Relaxed structures: Ga2AlAs3

In Ga2AlAs3, every As atom was replaced by N, P or Sb. Each began in the structure of Ga2AlAs3, and the atoms and the lattice relaxed within its symmetry.

Ga2AlAs3 (P3m1), relaxed in PBE (VASP):
{"group": "P3m1", "cell": {"a": 4.063, "c": 9.944}, "sites": [["Al", "1a", 0, 0, 0.6672], ["As", "1a", 0, 0, 0.4174], ["As", "1b", "1/3", "2/3", 0.7489], ["As", "1c", "2/3", "1/3", 0.0833], ["Ga", "1b", "1/3", "2/3", 0.9998], ["Ga", "1c", "2/3", "1/3", 0.3333]]}

Ga2AlP3 (P3m1), relaxed in PBE (VASP):
{"group": "P3m1", "cell": {"a": 3.894, "c": 9.534}, "sites": [["Al", "1a", 0, 0, 0.667], ["Ga", "1b", "1/3", "2/3", 0], ["Ga", "1c", "2/3", "1/3", 0.3332], ["P", "1a", 0, 0, 0.4171], ["P", "1b", "1/3", "2/3", 0.7493], ["P", "1c", "2/3", "1/3", 0.0834]]}

Ga2AlSb3 (P3m1), relaxed in PBE (VASP):
{"group": "P3m1", "cell": {"a": 4.402, "c": 10.77}, "sites": [["Al", "1a", 0, 0, 0.667], ["Ga", "1b", "1/3", "2/3", 0.0005], ["Ga", "1c", "2/3", "1/3", 0.3329], ["Sb", "1a", 0, 0, 0.4162], ["Sb", "1b", "1/3", "2/3", 0.75], ["Sb", "1c", "2/3", "1/3", 0.0833]]}

Ga2AlP3 (P3m1), held on the lattice of Ga2AlAs3, relaxed in PBE (VASP):
{"group": "P3m1", "cell": {"a": 4.063, "c": 9.944}, "sites": [["Al", "1a", 0, 0, 0.667], ["Ga", "1b", "1/3", "2/3", 0.9997], ["Ga", "1c", "2/3", "1/3", 0.3336], ["P", "1a", 0, 0, 0.4178], ["P", "1b", "1/3", "2/3", 0.7485], ["P", "1c", "2/3", "1/3", 0.0834]]}

Ga2AlP3 (P3m1), held on the lattice of Ga2AlAs3, relaxed in LDA (CP2K):
{"group": "P3m1", "cell": {"a": 3.979, "c": 9.737}, "sites": [["Al", "1a", 0, 0, 0.6671], ["Ga", "1b", "1/3", "2/3", 0.0004], ["Ga", "1c", "2/3", "1/3", 0.3328], ["P", "1a", 0, 0, 0.4166], ["P", "1b", "1/3", "2/3", 0.7497], ["P", "1c", "2/3", "1/3", 0.0834]]}
